Relaxed structures: ZnS

One point defect at a time was put into strained ZnS: S vacancy; Zn vacancy. The perfect cell has 36 atoms. Its lattice was held, and the atoms relaxed.

ZnS (P63mc), under -1% of biaxial strain in the (0001) plane, relaxed in PBE (GPAW):
{"group": "P6_3mc", "cell": {"a": 3.808, "c": 6.335}, "sites": [["S", "2b", "1/3", "2/3", 0.1266], ["Zn", "2b", "1/3", "2/3", 0.4984]]}

A neutral S vacancy in ZnS (P63mc), under -1% of biaxial strain in the (0001) plane, 36-atom cell, relaxed in PBE (GPAW):
{"group": "R3m", "cell": {"a": 11.423, "c": 19.005}, "sites": [["S", "3a", 0, 0, 0.3151], ["S", "3a", 0, 0, 0.9852], ["S", "9b", 0.1056, 0.5528, 0.4875], ["S", "9b", 0.1087, 0.2174, 0.4868], ["S", "9b", 0.1101, 0.555, 0.8177], ["S", "18c", 0.0016, 0.3239, 0.6517], ["Zn", "3a", 0, 0, 0.1097], ["Zn", "3a", 0, 0, 0.4379], ["Zn", "3a", 0, 0, 0.8056], ["Zn", "9b", 0.0865, 0.173, 0.6122], ["Zn", "9b", 0.1062, 0.5531, 0.6132], ["Zn", "9b", 0.108, 0.554, 0.9427], ["Zn", "18c", 0.0012, 0.3299, 0.442]]}

A neutral Zn vacancy in ZnS (P63mc), under -1% of biaxial strain in the (0001) plane, 36-atom cell, spin-polarized, relaxed in PBE (GPAW):
{"group": "R3m", "cell": {"a": 11.423, "c": 19.005}, "sites": [["S", "3a", 0, 0, 0.3194], ["S", "3a", 0, 0, 0.6574], ["S", "3a", 0, 0, 0.9872], ["S", "9b", 0.1084, 0.2169, 0.8199], ["S", "9b", 0.1103, 0.5552, 0.8199], ["S", "9b", 0.1109, 0.5555, 0.1528], ["S", "18c", 0.001, 0.3334, 0.6533], ["Zn", "3a", 0, 0, 0.1109], ["Zn", "3a", 0, 0, 0.4435], ["Zn", "9b", 0.1072, 0.2144, 0.611], ["Zn", "9b", 0.1096, 0.5548, 0.9443], ["Zn", "9b", 0.111, 0.5555, 0.608], ["Zn", "18c", 0.0021, 0.3295, 0.7779]]}
